Relaxed structures: NiCu

In NiCu, every Cu atom was replaced by Al or Pd. Each began in the structure of NiCu, and the atoms and the lattice relaxed within its symmetry.

NiCu (P4/nmm), spin-polarized, relaxed in PBEsol (VASP):
{"group": "P4/nmm", "origin": 2, "cell": {"a": 2.478, "c": 7.044}, "sites": [["Cu", "2c", 0.25, 0.25, 0.6293], ["Ni", "2c", 0.25, 0.25, 0.1188]]}

NiAl (P4/nmm), unstable to distortion according to a learned potential, relaxed in PBEsol (VASP):
{"group": "P4/nmm", "origin": 2, "cell": {"a": 3.079, "c": 5.191}, "sites": [["Al", "2c", 0.25, 0.25, 0.661], ["Ni", "2c", 0.25, 0.25, 0.1427]]}

NiPd (P4/nmm), spin-polarized, relaxed in PBEsol (VASP):
{"group": "P4/nmm", "origin": 2, "cell": {"a": 2.663, "c": 7.088}, "sites": [["Ni", "2c", 0.25, 0.25, 0.1051], ["Pd", "2c", 0.25, 0.25, 0.6445]]}

NiAl (P4/nmm), held on the lattice of NiCu, relaxed in PBEsol (VASP):
{"group": "P4/nmm", "origin": 2, "cell": {"a": 2.478, "c": 7.044}, "sites": [["Al", "2c", 0.25, 0.25, 0.6511], ["Ni", "2c", 0.25, 0.25, 0.1195]]}
